Relaxed structures: Pt5PdCu4

Films of Pt5PdCu4 were cut with (110) or (101) faces. Each has the bulk's composition, and bare surfaces. Indices refer to the conventional cell of the ordered crystal (P4/mmm). On the tetragonal axes of the simpler crystal in which Cu and Pd aren't told apart, (110) is of the type {110} and (101) is of the type {501}. The in-plane lattice was held at the bulk's, and all atoms relaxed.

Pt5PdCu4 (P4/mmm), relaxed in PBEsol:
{"group": "P4/mmm", "cell": {"a": 2.734, "c": 18.138}, "sites": [["Cu", "2g", 0, 0, 0.2067], ["Cu", "2g", 0, 0, 0.4022], ["Pd", "1a", 0, 0, 0], ["Pt", "1d", 0.5, 0.5, 0.5], ["Pt", "2h", 0.5, 0.5, 0.1089], ["Pt", "2h", 0.5, 0.5, 0.3044]]}

The (110) surface of Pt5PdCu4 (P4/mmm), 7.7 Å film, relaxed in r2SCAN:
40
Lattice="18.2406 0 0 0 3.8882 0 0 0 18.7989" pbc="T T F"
Pd 0 1.944 6.416
Pt 5.538 0 6.547
Pt 9.12 0 6.537
Pt 12.702 0 6.547
Cu 3.762 1.944 6.544
Cu 7.333 1.944 6.526
Cu 10.908 1.944 6.526
Cu 14.479 1.944 6.544
Pt 2 0 6.566
Pt 16.241 0 6.566
Pd 0 0 8.405
Cu 3.767 0 8.45
Cu 7.339 0 8.413
Cu 10.901 0 8.413
Cu 14.473 0 8.45
Pt 1.964 1.944 8.443
Pt 5.561 1.944 8.443
Pt 9.12 1.944 8.443
Pt 12.679 1.944 8.443
Pt 16.277 1.944 8.443
Cu 3.767 1.944 10.349
Cu 14.473 1.944 10.349
Pt 1.964 0 10.356
Pt 5.561 0 10.356
Pt 9.12 0 10.356
Pt 12.679 0 10.356
Pt 16.277 0 10.356
Pd 0 1.944 10.394
Cu 7.339 1.944 10.386
Cu 10.901 1.944 10.386
Pt 2 1.944 12.233
Pt 16.241 1.944 12.233
Cu 3.762 0 12.255
Cu 7.333 0 12.273
Cu 10.908 0 12.273
Cu 14.479 0 12.255
Pt 5.538 1.944 12.252
Pt 9.12 1.944 12.262
Pt 12.702 1.944 12.252
Pd 0 0 12.383

The (110) surface of Pt5PdCu4 (P4/mmm), 7.7 Å film, relaxed in PBEsol:
40
Lattice="18.1378 0 0 0 3.8659 0 0 0 18.7989" pbc="T T F"
Pd 0 1.933 6.448
Pt 9.069 0 6.549
Cu 7.291 1.933 6.534
Cu 10.847 1.933 6.534
Pt 1.98 0 6.579
Pt 5.506 0 6.56
Pt 12.632 0 6.56
Pt 16.158 0 6.579
Cu 3.738 1.933 6.553
Cu 14.399 1.933 6.553
Pd 0 0 8.416
Cu 7.297 0 8.422
Cu 10.841 0 8.422
Pt 1.946 1.933 8.443
Pt 5.528 1.933 8.443
Pt 9.069 1.933 8.443
Pt 12.61 1.933 8.443
Pt 16.192 1.933 8.443
Cu 3.743 0 8.457
Cu 14.395 0 8.457
Cu 3.743 1.933 10.342
Cu 14.395 1.933 10.342
Pt 1.946 0 10.356
Pt 5.528 0 10.356
Pt 9.069 0 10.356
Pt 12.61 0 10.356
Pt 16.192 0 10.356
Pd 0 1.933 10.383
Cu 7.297 1.933 10.377
Cu 10.841 1.933 10.377
Cu 3.738 0 12.245
Cu 14.399 0 12.245
Pt 1.98 1.933 12.219
Pt 5.506 1.933 12.239
Pt 9.069 1.933 12.25
Pt 12.632 1.933 12.239
Pt 16.158 1.933 12.219
Cu 7.291 0 12.265
Cu 10.847 0 12.265
Pd 0 0 12.351

The (101) surface of Pt5PdCu4 (P4/mmm), 10.8 Å film, relaxed in r2SCAN:
40
Lattice="18.4466 0 0 0 2.7494 0 0 0 23.2837" pbc="T T F"
Cu 10.631 0 6.71
Pt 1.66 1.375 6.702
Cu 14.286 0 7.196
Pt 5.286 1.375 7.192
Pd 17.956 0 7.464
Pt 8.666 1.375 7.578
Pt 12.32 1.375 8.031
Cu 3.315 0 8.149
Pt 15.926 1.375 8.553
Cu 6.809 0 8.732
Cu 10.325 0 9.178
Pt 1.349 1.375 9.308
Cu 13.913 0 9.702
Pt 4.834 1.375 9.826
Pd 17.612 0 10.264
Pt 8.387 1.375 10.309
Pt 11.924 1.375 10.773
Cu 2.895 0 10.923
Pt 15.472 1.375 11.323
Cu 6.422 0 11.406
Cu 9.976 0 11.878
Pt 0.926 1.375 11.96
Cu 13.503 0 12.36
Pt 4.474 1.375 12.511
Pd 17.233 0 13.019
Pt 8.011 1.375 12.975
Pt 11.564 1.375 13.458
Cu 2.485 0 13.582
Pt 15.049 1.375 13.976
Cu 6.073 0 14.106
Cu 9.589 0 14.552
Pt 0.472 1.375 14.731
Cu 13.083 0 15.134
Pt 4.078 1.375 15.253
Pt 7.732 1.375 15.706
Pd 16.889 0 15.82
Cu 2.112 0 16.088
Pt 11.112 1.375 16.092
Cu 5.767 0 16.574
Pt 14.738 1.375 16.582

The (101) surface of Pt5PdCu4 (P4/mmm), 10.8 Å film, relaxed in PBEsol:
40
Lattice="18.3426 0 0 0 2.7336 0 0 0 23.2837" pbc="T T F"
Cu 10.43 0 6.742
Pt 1.679 1.367 6.721
Cu 14.202 0 7.225
Pt 5.516 1.367 7.219
Pd 17.922 0 7.552
Pt 8.43 1.367 7.565
Cu 3.435 0 7.991
Pt 12.198 1.367 7.993
Pt 15.865 1.367 8.573
Cu 6.732 0 8.944
Cu 10.217 0 9.142
Pt 1.454 1.367 9.332
Cu 13.829 0 9.668
Pt 4.694 1.367 9.838
Pd 17.564 0 10.272
Pt 8.374 1.367 10.341
Pt 11.839 1.367 10.714
Cu 2.866 0 11.03
Pt 15.411 1.367 11.294
Cu 6.341 0 11.403
Cu 9.964 0 11.881
Pt 0.895 1.367 11.99
Cu 13.44 0 12.254
Pt 4.467 1.367 12.57
Pt 7.932 1.367 12.943
Pd 17.084 0 13.011
Pt 11.612 1.367 13.446
Cu 2.476 0 13.615
Pt 14.852 1.367 13.952
Cu 6.088 0 14.142
Cu 9.573 0 14.34
Pt 0.44 1.367 14.711
Cu 12.871 0 15.293
Pt 4.108 1.367 15.291
Pd 16.726 0 15.732
Pt 7.876 1.367 15.719
Cu 2.104 0 16.059
Pt 10.79 1.367 16.065
Cu 5.876 0 16.542
Pt 14.627 1.367 16.563
